Tetragonal Pd4SeO3 from first principles

This crystal was derived from CuO (C2/c) by replacing Cu by Ni, then replacing Ni by Pd, then replacing 25% of the O by Se in an ordered pattern.

How was it computed?
PBEsol: plane-wave DFT (VASP), gave the structure
MACE-MPA-0: machine-learned potential, relaxed for itself

Computing times, on virtual CPUs of a shared server
Method | k-points | One run
PBEsol (VASP) | 9×9×9 | 2.4 min on 1 CPU
MACE-MPA-0 | n/a | under 1 s on 1 CPU
One run is the wall time to compute the 8-atom cell from scratch, at fixed geometry with those k-points, plus any analysis of its bands, orbitals and charges, which differs between methods.

The density of states is a broadened average over interpolated bands, and can be 20% or more from the value at the Fermi level itself.

What does the calculation predict?
Property | Method and value
Formation energy (eV/atom) | PBEsol gives −0.349, MACE-MPA-0 gives −0.413
Volume per atom (Å³) | PBEsol gives 14.30, MACE-MPA-0 gives 14.91
Bulk modulus (GPa) | MACE-MPA-0 gives 115
Density of states within 0.4 eV of E_F (states/eV per atom) | PBEsol gives 0.31

It has no band gap in PBEsol, and the states at the Fermi level are mainly Pd d.

What is known of its stability?
At 0 K, MACE-MPA-0 finds no imaginary vibration in a supercell of 64 atoms. Its PBEsol energy of mixing from PdO and PdSe in the P42/mmc structure is +120 meV/atom.

Where are the atoms?
The crystal is tetragonal (I-42m). Its primitive cell in extended XYZ format, in Å:
8
Lattice="4.4672 0 0.0962 0 -4.4682 0 -2.1102 2.2341 -5.7778" pbc="T T T"
Se 0.093 -2.234 -4.297
O 2.326 0 -4.249
O 0.033 -2.234 -1.518
O 2.263 0 -1.298
Pd 3.339 1.046 -2.708
Pd 1.248 -1.046 -2.753
Pd 1.048 -3.28 -0.064
Pd 3.423 -1.188 -0.013